Computed properties of SnReS3Se (P3m1)

SnReS3Se was derived from SnMoS3Se (P3m1; itself made from SnS2 by substitution) by replacing Mo by Re.

How was it computed?
Our DFT code relaxed the cell in rVV10, with our DFT code's soft PAW datasets, plane waves to 420 eV, Gaussian smearing of 0.1 eV. That geometry also served for MS2 (GPAW) and the hybrid HSE06 (our DFT code).

Computing times, on virtual CPUs of a shared Intel Xeon (Granite Rapids) server
Method | k-points | One run
rVV10 (our DFT code) | 12×12×3 | 3.7 min on 1 CPU
MS2 (GPAW) | 12×12×3 | not given
HSE06 (our DFT code) | 7×7×2 | 6.9 min on 2 CPUs
One run is the wall time to compute the 6-atom cell from scratch, at fixed geometry with those k-points, plus any analysis of its bands, orbitals and charges, which differs between methods.

A machine-learned potential finds that this structure, once disturbed, distorts and gains at least 126 meV per atom. The density of states is a broadened average over interpolated bands, and can be 20% or more from the value at the Fermi level itself. The formation energy's elemental references include the S8 molecule. Bulk SnReS3Se was computed with parallel spins. At its relaxed geometry under rVV10, the lower of two antiparallel starts ends within 15 meV per magnetic atom, so the true order is left open. The geometry comes from the rVV10 functional, which tends to make lattice constants too large, by up to about 3%.

Where are the atoms?
The crystal is trigonal (P3m1). Its primitive cell in JSON:
{"lattice_angstrom": [[3.625, 0.0, 0.0], [-1.8125, 3.1394, 0.0], [0.0, 0.0, 11.6333]], "species": ["S", "S", "S", "Se", "Re", "Sn"], "fractional": [[0.6667, 0.3333, 0.7619], [0.3333, 0.6667, 0.2369], [0.0, 0.0, 0.0124], [0.0, 0.0, 0.484], [0.6667, 0.3333, 0.1247], [0.3333, 0.6667, 0.6301]]}

What does the calculation predict?
Property | Method and value
Formation energy (eV/atom) | rVV10 gives −0.247
Spin moment per atom (μB) | rVV10 gives 0.15, MS2 gives 0.19, HSE06 gives 0.50
Volume per atom (Å³) | rVV10 gives 22.07
Density of states at E_F (states/eV per atom) | rVV10 gives 0.40, MS2 gives 0.50

It has no band gap in rVV10, and the states at the Fermi level are mainly Re d.